Relaxed structures: MgH2MoO5

In MgH2MoO5, a fraction x of the Mo atoms was replaced by W. Every composition used one cell of 18 atoms with 2 of these sites, and the atoms and the lattice relaxed.

MgH2MoO5 (P-1), relaxed in PBEsol (SIESTA):
{"group": "P-1", "cell": {"a": 5.641, "b": 5.778, "c": 6.93, "alpha": 100.44, "beta": 95.27, "gamma": 105.64}, "sites": [["H", "2i", 0.0829, 0.605, 0.1844], ["H", "2i", 0.1188, 0.6513, 0.8075], ["Mg", "2i", 0.3569, 0.2925, 0.8059], ["Mo", "2i", 0.2502, 0.1195, 0.2507], ["O", "2i", 0.0828, 0.9589, 0.7933], ["O", "2i", 0.0871, 0.4689, 0.7829], ["O", "2i", 0.3437, 0.8524, 0.1696], ["O", "2i", 0.3563, 0.2299, 0.5042], ["O", "2i", 0.3809, 0.358, 0.1223]]}

Mg2H4MoWO10 (P1), relaxed in PBE (VASP):
18
Lattice="-0.4815 5.7324 -0.0124 -1.0428 -1.7552 5.5194 7.0069 -0.0101 -0.0073" pbc="T T T"
O 0.957 5.255 0.144
Mo 1.527 1.239 0.66
O 5.284 3.436 0.753
O 3.127 1.568 1.278
Mg 5.169 1.543 1.598
H 0.565 4.395 1.936
O 0.314 1.566 1.962
H 4.814 4.598 2.188
O 4.969 -0.293 2.593
O 0.517 4.263 2.907
H 0.683 -0.627 3.32
O 5.18 2.392 3.529
H 4.926 -0.414 3.565
Mg 0.32 2.424 3.893
O 2.338 2.379 4.21
O 0.194 0.526 4.77
W 3.953 2.724 4.84
O 4.505 -1.272 5.351

Mg2H4MoWO10 (P1), relaxed in PBEsol (SIESTA):
18
Lattice="-0.5021 5.6287 0.025 -1.0396 -1.6836 5.4461 6.9351 -0.0412 -0.0268" pbc="T T T"
O 0.895 5.081 0.23
Mo 1.478 1.19 0.645
O 5.266 3.407 0.809
O 3.077 1.566 1.235
Mg 5.108 1.487 1.578
H 0.508 4.361 1.917
O 0.289 1.54 1.954
H 4.798 4.468 2.161
O 4.908 -0.328 2.536
O 0.488 4.236 2.909
H 0.612 -0.559 3.293
H 4.898 -0.439 3.529
O 5.11 2.356 3.486
Mg 0.293 2.419 3.86
O 2.304 2.321 4.199
O 0.118 0.491 4.647
W 3.911 2.71 4.798
O 4.478 -1.172 5.212

MgH2WO5 (P-1), relaxed in PBE (VASP):
{"group": "P-1", "cell": {"a": 5.763, "b": 5.903, "c": 7.016, "alpha": 100.29, "beta": 95.03, "gamma": 106.52}, "sites": [["H", "2i", 0.074, 0.6008, 0.1902], ["H", "2i", 0.1282, 0.6465, 0.8105], ["Mg", "2i", 0.3608, 0.292, 0.8052], ["O", "2i", 0.0777, 0.9723, 0.797], ["O", "2i", 0.0946, 0.4706, 0.7864], ["O", "2i", 0.3455, 0.2333, 0.5071], ["O", "2i", 0.3564, 0.8618, 0.1806], ["O", "2i", 0.3846, 0.3579, 0.1237], ["W", "2i", 0.2528, 0.1199, 0.2524]]}

MgH2WO5 (P-1), relaxed in PBEsol (SIESTA):
{"group": "P-1", "cell": {"a": 5.662, "b": 5.811, "c": 6.939, "alpha": 100.46, "beta": 95.63, "gamma": 105.61}, "sites": [["H", "2i", 0.0818, 0.6036, 0.1826], ["H", "2i", 0.1239, 0.6512, 0.8163], ["Mg", "2i", 0.3583, 0.2928, 0.8055], ["O", "2i", 0.0867, 0.9628, 0.8017], ["O", "2i", 0.0879, 0.4694, 0.7856], ["O", "2i", 0.3435, 0.8504, 0.1711], ["O", "2i", 0.347, 0.2274, 0.5044], ["O", "2i", 0.3838, 0.3579, 0.123], ["W", "2i", 0.2477, 0.1177, 0.2478]]}
